Relaxed structures: SnGeO4

Biaxial strain was applied to SnGeO4 in the (001) plane. Positive strain is tensile. Indices refer to the conventional cell of the ordered crystal (Cmmm). On the tetragonal axes of the simpler crystal in which Ge and Sn aren't told apart, (001) is of the type {001}. The atoms and the rest of the lattice relaxed, so that the only stress is the imposed one.

SnGeO4 (Cmmm), +3% biaxial strain in the (001) plane, relaxed in PBEsol (GPAW):
{"group": "Cmmm", "cell": {"a": 6.65, "b": 6.757, "c": 2.997}, "sites": [["Ge", "2c", 0, 0.5, 0.5], ["O", "4h", 0.2059, 0, 0.5], ["O", "4i", 0, 0.3183, 0], ["Sn", "2a", 0, 0, 0]]}

SnGeO4 (Cmmm), +3% biaxial strain in the (001) plane, other dimensions held, relaxed in PBEsol (GPAW):
{"group": "Cmmm", "cell": {"a": 6.65, "b": 6.757, "c": 3.054}, "sites": [["Ge", "2c", 0, 0.5, 0.5], ["O", "4h", 0.2052, 0, 0.5], ["O", "4i", 0, 0.3186, 0], ["Sn", "2a", 0, 0, 0]]}
